Hexagonal MoPt3Ni3 from first principles

The starting structure is a calculated one from the Alexandria database (agm003543555).

r2SCAN: meta-GGA DFT (our DFT code), gave the structure
HSE06: hybrid DFT (our DFT code), at the r2SCAN geometry
PBEsol: plane-wave DFT (our DFT code), relaxed for itself
SevenNet-l3i5: machine-learned potential, relaxed for itself

Computing times, on virtual CPUs of a shared AMD EPYC server
Method | k-points | One run
r2SCAN (our DFT code) | 5×5×7 | 54 s on 1 CPU
r2SCAN (GPAW) | 5×5×7 | not given
PBEsol (our DFT code) | 5×5×7 | 40 s on 1 CPU
r2SCAN (our DFT code, second run) | 5×5×7 | 34 s on 1 CPU
HSE06 (our DFT code) | 5×5×7 | 95 s on 8 CPUs
HSE12s (our DFT code) | 5×5×7 | 88 s on 8 CPUs
SevenNet-l3i5 | n/a | under 1 s on 1 CPU
One run is the wall time to compute the 14-atom cell from scratch, at fixed geometry with those k-points, plus any analysis of its bands, orbitals and charges, which differs between methods.

The properties listed below are for a state with no moment on Ni. HSE06 tends to make a metal's bands too wide and its moments too large, so a GGA is often nearer to measurement. The density of states is a broadened average over interpolated bands, and can be 20% or more from the value at the Fermi level itself.

Formation energy (eV/atom): r2SCAN gives −0.100, PBEsol gives −0.131, SevenNet-l3i5 gives −0.091
Volume per atom (Å³): r2SCAN gives 13.30, PBEsol gives 13.11, SevenNet-l3i5 gives 13.67
Bulk modulus (GPa): PBEsol gives 266, SevenNet-l3i5 gives 156
Density of states within 0.4 eV of E_F (states/eV per atom): r2SCAN gives 0.94, HSE06 gives 0.53, PBEsol gives 1.01
Shear modulus (GPa): PBEsol gives 75, SevenNet-l3i5 gives 28
Debye temperature from elasticity (K): PBEsol gives 312, SevenNet-l3i5 gives 192
Highest phonon at Γ (cm⁻¹): PBEsol gives 241, SevenNet-l3i5 gives 221

It has no band gap in r2SCAN, and the states at the Fermi level are mainly Ni d and Pt d. It has none in HSE06 or HSE12s either.

At 0 K, PBEsol finds no imaginary vibration at the zone centre.

{"space_group": "P63/m (No. 176)", "abc_angstrom": [7.056, 7.056, 4.317], "angles": [90, 90, 120], "sites": [["Ni", "6h", 0.1065, 0.4878, 0.25], ["Mo", "2d", 0.6667, 0.3333, 0.25], ["Pt", "6h", 0.2558, 0.2039, 0.25]]}